Relaxed structures: InGaTe2

The amount of Cd in InGaTe2 was varied, by putting it in place of one In atom (site 1 of 3) in cells of 48 and 24 atoms. In each cell the atoms and the lattice relaxed.

Cd substituting for In (site 1 of 3) in InGaTe2 (Pm), 8.33% Cd, relaxed in PBEsol:
48
Lattice="7.2828 -8.5619 -0.0066 7.2828 8.5619 -0.0066 -7.2922 0 10.307" pbc="T T T"
Ga 10.944 2.117 -0.001
Ga 3.661 2.164 0.006
Te 4.839 -4.283 1.612
Te 1.18 -2.14 1.63
Te 8.51 -2.14 1.599
Te 4.839 0.002 1.612
Te 12.152 -0.027 1.621
Te 1.213 2.145 1.612
Te 8.496 2.136 1.605
Te 4.869 4.308 1.628
In 6.065 -6.421 3.352
In 2.412 -4.275 3.423
In 6.068 -2.14 3.351
In 2.412 -0.006 3.423
In 9.717 -0.007 3.415
In 6.065 2.141 3.352
In 2.435 4.288 3.422
Cd 6.065 6.421 3.362
Te 3.677 -6.418 5.206
Te 7.241 -4.28 5.179
Te 3.667 -2.14 5.209
Te -0.071 -0.023 5.172
Te 7.241 -0.001 5.179
Te 3.677 2.137 5.206
Te 7.212 4.304 5.165
Te 3.705 6.421 5.191
In 1.203 -6.403 6.936
Ga 4.855 -4.276 6.942
In 1.198 -2.14 6.949
Ga 4.855 -0.005 6.942
In 1.203 2.122 6.936
Ga 4.848 4.275 6.947
In 1.247 6.421 6.944
Ga -2.435 0.006 6.953
Te -1.292 -2.14 8.617
Te 6.024 -2.14 8.608
Te -1.278 2.14 8.618
Te 6.005 2.141 8.611
Te 2.476 -4.275 8.654
Te -4.808 0.016 8.666
Te 2.476 -0.006 8.654
Te 2.475 4.265 8.659
Ga -0.017 -4.277 10.224
Ga -0.017 -0.004 10.224
Ga 7.271 0 10.221
Ga -0.012 4.28 10.227
Ga -3.68 -2.14 10.303
Ga 3.66 -2.14 10.286

Cd substituting for In (site 1 of 3) in InGaTe2 (Pm), 16.7% Cd, relaxed in PBEsol:
24
Lattice="7.2953 -4.2216 -0.007 -7.2953 -4.2216 0.007 0.0098 4.2216 -10.391" pbc="T T T"
Ga -3.633 -2.111 -10.33
Te 1.236 -2.111 -8.762
Te 4.883 -0.028 -8.754
Te -2.412 0.028 -8.747
Te 1.206 2.111 -8.74
In -1.209 -2.111 -6.999
Cd -1.207 2.111 -6.992
In -4.857 0 -6.931
In 2.438 0 -6.938
Te -0.053 -4.245 -5.182
Te 3.711 -2.111 -5.168
Te -0.053 0.024 -5.182
Te -3.61 -2.111 -5.138
In 1.218 -6.332 -3.37
Ga -2.435 -4.229 -3.388
Ga 4.86 -4.214 -3.395
In 1.226 -2.111 -3.438
Te -1.272 -6.332 -1.684
Te 2.482 -4.209 -1.653
Te -1.254 -2.111 -1.693
Te -4.813 -4.234 -1.646
Ga -0.004 -4.213 -0.068
Ga -0.004 -0.008 -0.068
Ga -3.632 -2.111 -0.028
